Hexagonal Nb4CdC2As from first principles

This crystal was modelled from Nb4ZnC2P (P-6m2) by replacing P by As, then replacing Zn by Cd.

How was it computed?
We optimised the atoms and lattice with plane-wave r2SCAN in VASP, keeping the symmetry. For comparison we relaxed it with PBEsol (VASP), the machine-learned potential PET-OMAD-S and BEEF-vdW (VASP).

Computing times, on virtual CPUs of a shared AMD EPYC server
Method | k-points | One run
r2SCAN (VASP) | 14×14×3 | 3 min on 4 CPUs
PBEsol (VASP) | 14×14×3 | 2.9 min on 1 CPU
BEEF-vdW (VASP) | 14×14×3 | 3.7 min on 1 CPU
PET-OMAD-S | n/a | under 1 s on 1 CPU
One run is the wall time to compute the 8-atom cell from scratch, at fixed geometry with those k-points, plus any analysis of its bands, orbitals and charges, which differs between methods.

The formation energy's elemental references include diamond-cubic C. BEEF-vdW is a GGA with nonlocal correlation for dispersion forces, fitted with surface chemistry in mind. The density of states is a broadened average over interpolated bands, and can be 20% or more from the value at the Fermi level itself.

Where are the atoms?
data_Nb4CdC2As
_symmetry_space_group_name_H-M 'P-6m2'
_symmetry_Int_Tables_number 187
_cell_length_a 3.265
_cell_length_b 3.265
_cell_length_c 13.135
_cell_angle_alpha 90
_cell_angle_beta 90
_cell_angle_gamma 120
loop_
_atom_site_label
_atom_site_fract_x
_atom_site_fract_y
_atom_site_fract_z
C1 0.3333 0.6667 0.2672
As1 0 0 0.5
Cd1 0.6667 0.3333 0
Nb1 0.6667 0.3333 0.3597
Nb2 0 0 0.185

What is known of its stability?
At 0 K, PET-OMAD-S finds no imaginary vibration in a supercell of 32 atoms.

What does the calculation predict?
Property | r2SCAN | PBEsol | PET-OMAD-S | BEEF-vdW
Formation energy (eV/atom) | −0.610 | −0.579 | −0.548 | −0.510
Volume per atom (Å³) | 15.16 | 14.77 | 14.81 | 15.33
Bulk modulus (GPa) | n/a | n/a | 150 | n/a
Density of states at E_F (states/eV per atom) | 0.32 | 0.34 | n/a | 0.36

It has no band gap in r2SCAN, and the states at the Fermi level are mainly Nb d.